Relaxed structures: Ag5Pb2O6

Shear strain was applied to Ag5Pb2O6 between [0001] and [11-20]. The strain is the decrease of the right angle between them, in hundredths of a radian. Only the atoms relaxed in the strained cells.

Ag5Pb2O6 (P-31m), +2.25% shear strain between [0001] and [11-20], relaxed in r2SCAN (VASP):
{"group": "C2/m", "cell": {"a": 5.954, "b": 10.312, "c": 6.476, "beta": 91.29}, "sites": [["Ag", "2b", 0, 0.5, 0], ["Ag", "4e", 0.25, 0.25, 0], ["Ag", "4i", 0.0038, 0, 0.7752], ["O", "4i", 0.1242, 0.5, 0.6945], ["O", "8j", 0.1923, 0.1885, 0.6912], ["Pb", "4h", 0, 0.3335, 0.5]]}

Ag5Pb2O6 (P-31m), +2.25% shear strain between [0001] and [11-20], relaxed in PBEsol (VASP):
{"group": "C2/m", "cell": {"a": 5.915, "b": 10.244, "c": 6.426, "beta": 91.29}, "sites": [["Ag", "2b", 0, 0.5, 0], ["Ag", "4e", 0.25, 0.25, 0], ["Ag", "4i", 0.0043, 0, 0.7797], ["O", "4i", 0.1275, 0.5, 0.6971], ["O", "8j", 0.1908, 0.187, 0.6935], ["Pb", "4h", 0, 0.3336, 0.5]]}

Ag5Pb2O6 (P-31m), +4.5% shear strain between [0001] and [11-20], relaxed in r2SCAN (VASP):
{"group": "C2/m", "cell": {"a": 5.955, "b": 10.312, "c": 6.477, "beta": 92.58}, "sites": [["Ag", "2b", 0, 0.5, 0], ["Ag", "4e", 0.25, 0.25, 0], ["Ag", "4i", 0.0075, 0, 0.7755], ["O", "4i", 0.1263, 0.5, 0.6968], ["O", "8j", 0.1957, 0.1881, 0.6902], ["Pb", "4h", 0, 0.3337, 0.5]]}

Ag5Pb2O6 (P-31m), +4.5% shear strain between [0001] and [11-20], relaxed in PBEsol (VASP):
{"group": "C2/m", "cell": {"a": 5.916, "b": 10.244, "c": 6.428, "beta": 92.58}, "sites": [["Ag", "2b", 0, 0.5, 0], ["Ag", "4e", 0.25, 0.25, 0], ["Ag", "4i", 0.0084, 0, 0.7801], ["O", "4i", 0.1297, 0.5, 0.6996], ["O", "8j", 0.1941, 0.1865, 0.6924], ["Pb", "4h", 0, 0.3338, 0.5]]}

Ag5Pb2O6 (P-31m), +6.75% shear strain between [0001] and [11-20], relaxed in r2SCAN (VASP):
{"group": "C2/m", "cell": {"a": 5.957, "b": 10.312, "c": 6.479, "beta": 93.87}, "sites": [["Ag", "2b", 0, 0.5, 0], ["Ag", "4e", 0.25, 0.25, 0], ["Ag", "4i", 0.011, 0, 0.7761], ["O", "4i", 0.1283, 0.5, 0.699], ["O", "8j", 0.199, 0.1876, 0.6893], ["Pb", "4h", 0, 0.3338, 0.5]]}

Ag5Pb2O6 (P-31m), +6.75% shear strain between [0001] and [11-20], relaxed in PBEsol (VASP):
{"group": "C2/m", "cell": {"a": 5.918, "b": 10.244, "c": 6.43, "beta": 93.87}, "sites": [["Ag", "2b", 0, 0.5, 0], ["Ag", "4e", 0.25, 0.25, 0], ["Ag", "4i", 0.0122, 0, 0.7807], ["O", "4i", 0.1319, 0.5, 0.702], ["O", "8j", 0.1975, 0.1861, 0.6915], ["Pb", "4h", 0, 0.334, 0.5]]}
